Relaxed structures: Ti3Mo13

In Ti3Mo13, one Ti atom in 6 (next to 12 Mo and 2 Ti) was replaced by Zr or Hf. All runs used one cell of 32 atoms, in which the atoms and the lattice relaxed.

Ti3Mo13 (Amm2), relaxed in r2SCAN+rVV10:
{"group": "Amm2", "cell": {"a": 6.281, "b": 8.871, "c": 8.895}, "sites": [["Mo", "2a", 0, 0, 0.495], ["Mo", "2b", 0.5, 0, 0.493], ["Mo", "2b", 0.5, 0, 0.9973], ["Mo", "4c", 0.251, 0, 0.2483], ["Mo", "4d", 0, 0.2484, 0.2458], ["Mo", "4e", 0.5, 0.249, 0.2455], ["Mo", "8f", 0.2506, 0.2497, 0.4971], ["Ti", "2a", 0, 0, 0], ["Ti", "4c", 0.2525, 0, 0.7447]]}

Zr substituting for Ti (next to 12 Mo and 2 Ti) in Ti3Mo13 (Amm2), 1 in 6, relaxed in r2SCAN:
{"group": "Imm2", "cell": {"a": 8.925, "b": 12.634, "c": 8.944}, "sites": [["Mo", "2a", 0, 0, 0.4949], ["Mo", "2b", 0, 0.5, 0.495], ["Mo", "4c", 0.2462, 0.5, 0.244], ["Mo", "4c", 0.2499, 0.5, 0.7475], ["Mo", "4d", 0, 0.1267, 0.2509], ["Mo", "4d", 0, 0.2501, 0.4929], ["Mo", "4d", 0, 0.2519, 0.9976], ["Mo", "4d", 0, 0.3746, 0.248], ["Mo", "8e", 0.2465, 0.3732, 0.4973], ["Mo", "8e", 0.2488, 0.2499, 0.2457], ["Mo", "8e", 0.2498, 0.375, 0.9972], ["Ti", "2b", 0, 0.5, 0.0002], ["Ti", "4d", 0, 0.1281, 0.7414], ["Ti", "4d", 0, 0.3741, 0.7455], ["Zr", "2a", 0, 0, 0.9976]]}

Zr substituting for Ti (next to 12 Mo and 2 Ti) in Ti3Mo13 (Amm2), 1 in 6, relaxed in PBEsol:
{"group": "Imm2", "cell": {"a": 8.861, "b": 12.545, "c": 8.877}, "sites": [["Mo", "2a", 0, 0, 0.4953], ["Mo", "2b", 0, 0.5, 0.4954], ["Mo", "4c", 0.2469, 0.5, 0.2442], ["Mo", "4c", 0.2494, 0.5, 0.7476], ["Mo", "4d", 0, 0.1266, 0.2505], ["Mo", "4d", 0, 0.2501, 0.4935], ["Mo", "4d", 0, 0.2518, 0.9972], ["Mo", "4d", 0, 0.3747, 0.2477], ["Mo", "8e", 0.2468, 0.3733, 0.4972], ["Mo", "8e", 0.2493, 0.2499, 0.2458], ["Mo", "8e", 0.2496, 0.3751, 0.9971], ["Ti", "2b", 0, 0.5, 0.9997], ["Ti", "4d", 0, 0.1278, 0.7418], ["Ti", "4d", 0, 0.3742, 0.7457], ["Zr", "2a", 0, 0, 0.9973]]}

Zr substituting for Ti (next to 12 Mo and 2 Ti) in Ti3Mo13 (Amm2), 1 in 6, relaxed in r2SCAN+rVV10:
{"group": "Imm2", "cell": {"a": 8.903, "b": 12.605, "c": 8.921}, "sites": [["Mo", "2a", 0, 0, 0.495], ["Mo", "2b", 0, 0.5, 0.495], ["Mo", "4c", 0.2464, 0.5, 0.244], ["Mo", "4c", 0.2499, 0.5, 0.7475], ["Mo", "4d", 0, 0.1267, 0.2508], ["Mo", "4d", 0, 0.2501, 0.493], ["Mo", "4d", 0, 0.2518, 0.9975], ["Mo", "4d", 0, 0.3746, 0.2479], ["Mo", "8e", 0.2465, 0.3732, 0.4973], ["Mo", "8e", 0.2489, 0.2499, 0.2457], ["Mo", "8e", 0.2498, 0.375, 0.9972], ["Ti", "2b", 0, 0.5, 0.0001], ["Ti", "4d", 0, 0.1281, 0.7416], ["Ti", "4d", 0, 0.3741, 0.7455], ["Zr", "2a", 0, 0, 0.9975]]}

Zr substituting for Ti (next to 12 Mo and 2 Ti) in Ti3Mo13 (Amm2), 1 in 6, relaxed in HSE06:
{"group": "Imm2", "cell": {"a": 8.879, "b": 12.57, "c": 8.911}, "sites": [["Mo", "2a", 0, 0, 0.4945], ["Mo", "2b", 0, 0.5, 0.4946], ["Mo", "4c", 0.2457, 0.5, 0.2438], ["Mo", "4c", 0.2496, 0, 0.2473], ["Mo", "4d", 0, 0.1268, 0.2512], ["Mo", "4d", 0, 0.2502, 0.4923], ["Mo", "4d", 0, 0.2519, 0.998], ["Mo", "4d", 0, 0.3745, 0.2483], ["Mo", "8e", 0.2463, 0.3731, 0.4975], ["Mo", "8e", 0.2485, 0.2499, 0.2454], ["Mo", "8e", 0.2499, 0.3749, 0.9974], ["Ti", "2b", 0, 0.5, 0.0009], ["Ti", "4d", 0, 0.1285, 0.7411], ["Ti", "4d", 0, 0.3739, 0.7453], ["Zr", "2a", 0, 0, 0.9981]]}

Hf substituting for Ti (next to 12 Mo and 2 Ti) in Ti3Mo13 (Amm2), 1 in 6, relaxed in r2SCAN:
{"group": "Imm2", "cell": {"a": 8.919, "b": 12.629, "c": 8.942}, "sites": [["Hf", "2a", 0, 0, 0.9981], ["Mo", "2a", 0, 0, 0.4949], ["Mo", "2b", 0, 0.5, 0.4949], ["Mo", "4c", 0.247, 0.5, 0.2447], ["Mo", "4c", 0.2494, 0, 0.2468], ["Mo", "4d", 0, 0.1268, 0.251], ["Mo", "4d", 0, 0.2502, 0.4929], ["Mo", "4d", 0, 0.2512, 0.9975], ["Mo", "4d", 0, 0.3747, 0.2479], ["Mo", "8e", 0.2467, 0.3732, 0.4973], ["Mo", "8e", 0.2488, 0.25, 0.2456], ["Mo", "8e", 0.2497, 0.375, 0.9972], ["Ti", "2b", 0, 0.5, 0.0003], ["Ti", "4d", 0, 0.1281, 0.7414], ["Ti", "4d", 0, 0.3741, 0.7455]]}

Hf substituting for Ti (next to 12 Mo and 2 Ti) in Ti3Mo13 (Amm2), 1 in 6, relaxed in PBEsol:
{"group": "Imm2", "cell": {"a": 8.857, "b": 12.54, "c": 8.875}, "sites": [["Hf", "2a", 0, 0, 0.9977], ["Mo", "2a", 0, 0, 0.4953], ["Mo", "2b", 0, 0.5, 0.4953], ["Mo", "4c", 0.2476, 0.5, 0.2448], ["Mo", "4c", 0.25, 0.5, 0.747], ["Mo", "4d", 0, 0.1267, 0.2506], ["Mo", "4d", 0, 0.2501, 0.4935], ["Mo", "4d", 0, 0.2512, 0.9971], ["Mo", "4d", 0, 0.3748, 0.2476], ["Mo", "8e", 0.2469, 0.3733, 0.4971], ["Mo", "8e", 0.2493, 0.25, 0.2457], ["Mo", "8e", 0.2496, 0.3751, 0.9971], ["Ti", "2b", 0, 0.5, 0.9997], ["Ti", "4d", 0, 0.1278, 0.7418], ["Ti", "4d", 0, 0.3743, 0.7457]]}

Hf substituting for Ti (next to 12 Mo and 2 Ti) in Ti3Mo13 (Amm2), 1 in 6, relaxed in r2SCAN+rVV10:
{"group": "Imm2", "cell": {"a": 8.898, "b": 12.599, "c": 8.919}, "sites": [["Hf", "2a", 0, 0, 0.002], ["Mo", "2a", 0, 0, 0.505], ["Mo", "2b", 0, 0.5, 0.505], ["Mo", "4c", 0.2472, 0.5, 0.7553], ["Mo", "4c", 0.2495, 0, 0.7532], ["Mo", "4d", 0, 0.1268, 0.7491], ["Mo", "4d", 0, 0.2502, 0.507], ["Mo", "4d", 0, 0.2512, 0.0026], ["Mo", "4d", 0, 0.3747, 0.7521], ["Mo", "8e", 0.2467, 0.3733, 0.5028], ["Mo", "8e", 0.2489, 0.25, 0.7544], ["Mo", "8e", 0.2497, 0.375, 0.0028], ["Ti", "2b", 0, 0.5, 0.9998], ["Ti", "4d", 0, 0.1281, 0.2585], ["Ti", "4d", 0, 0.3741, 0.2545]]}

Hf substituting for Ti (next to 12 Mo and 2 Ti) in Ti3Mo13 (Amm2), 1 in 6, relaxed in HSE06:
{"group": "Imm2", "cell": {"a": 8.873, "b": 12.569, "c": 8.913}, "sites": [["Hf", "2a", 0, 0, 0.9985], ["Mo", "2a", 0, 0, 0.4945], ["Mo", "2b", 0, 0.5, 0.4944], ["Mo", "4c", 0.2464, 0.5, 0.2444], ["Mo", "4c", 0.2489, 0, 0.2466], ["Mo", "4d", 0, 0.127, 0.2515], ["Mo", "4d", 0, 0.2502, 0.4923], ["Mo", "4d", 0, 0.2513, 0.9979], ["Mo", "4d", 0, 0.3745, 0.2482], ["Mo", "8e", 0.2462, 0.373, 0.4975], ["Mo", "8e", 0.2484, 0.25, 0.2454], ["Mo", "8e", 0.2498, 0.3749, 0.9975], ["Ti", "2b", 0, 0.5, 0.001], ["Ti", "4d", 0, 0.1286, 0.7409], ["Ti", "4d", 0, 0.374, 0.7454]]}
